Relaxed structures: BaSrTiSnO6

In BaSrTiSnO6 at 2.5 GPa, every Ba atom was replaced by Ca or Pb. Each began in the structure of BaSrTiSnO6, and the atoms and the lattice relaxed at 2.5 GPa within its symmetry.

BaSrTiSnO6 (Pmmm), at 2.5 GPa, relaxed in r2SCAN (VASP):
{"group": "Pmmm", "cell": {"a": 4.018, "b": 5.657, "c": 5.677}, "sites": [["Ba", "1f", 0.5, 0.5, 0], ["O", "1b", 0.5, 0, 0], ["O", "1h", 0.5, 0.5, 0.5], ["O", "4u", 0, 0.252, 0.26], ["Sn", "1a", 0, 0, 0], ["Sr", "1d", 0.5, 0, 0.5], ["Ti", "1g", 0, 0.5, 0.5]]}

SrCaTiSnO6 (Pmmm), at 2.5 GPa, relaxed in r2SCAN (VASP):
{"group": "Pmmm", "cell": {"a": 3.959, "b": 5.573, "c": 5.587}, "sites": [["Ca", "1d", 0.5, 0, 0.5], ["O", "1b", 0.5, 0, 0], ["O", "1h", 0.5, 0.5, 0.5], ["O", "4u", 0, 0.2534, 0.2581], ["Sn", "1a", 0, 0, 0], ["Sr", "1f", 0.5, 0.5, 0], ["Ti", "1g", 0, 0.5, 0.5]]}

SrCaTiSnO6 (Pmmm), at 2.5 GPa, relaxed in PBE (VASP):
{"group": "Pmmm", "cell": {"a": 3.994, "b": 5.618, "c": 5.632}, "sites": [["Ca", "1d", 0.5, 0, 0.5], ["O", "1b", 0.5, 0, 0], ["O", "1h", 0.5, 0.5, 0.5], ["O", "4u", 0, 0.2539, 0.2586], ["Sn", "1a", 0, 0, 0], ["Sr", "1f", 0.5, 0.5, 0], ["Ti", "1g", 0, 0.5, 0.5]]}

SrPbTiSnO6 (Pmmm), at 2.5 GPa, relaxed in r2SCAN (VASP):
{"group": "Pmmm", "cell": {"a": 3.997, "b": 5.617, "c": 5.633}, "sites": [["O", "1b", 0.5, 0, 0], ["O", "1h", 0.5, 0.5, 0.5], ["O", "4u", 0, 0.253, 0.2588], ["Pb", "1f", 0.5, 0.5, 0], ["Sn", "1a", 0, 0, 0], ["Sr", "1d", 0.5, 0, 0.5], ["Ti", "1g", 0, 0.5, 0.5]]}

SrPbTiSnO6 (Pmmm), at 2.5 GPa, relaxed in PBE (VASP):
{"group": "Pmmm", "cell": {"a": 4.035, "b": 5.661, "c": 5.68}, "sites": [["O", "1b", 0.5, 0, 0], ["O", "1h", 0.5, 0.5, 0.5], ["O", "4u", 0, 0.2532, 0.2596], ["Pb", "1f", 0.5, 0.5, 0], ["Sn", "1a", 0, 0, 0], ["Sr", "1d", 0.5, 0, 0.5], ["Ti", "1g", 0, 0.5, 0.5]]}
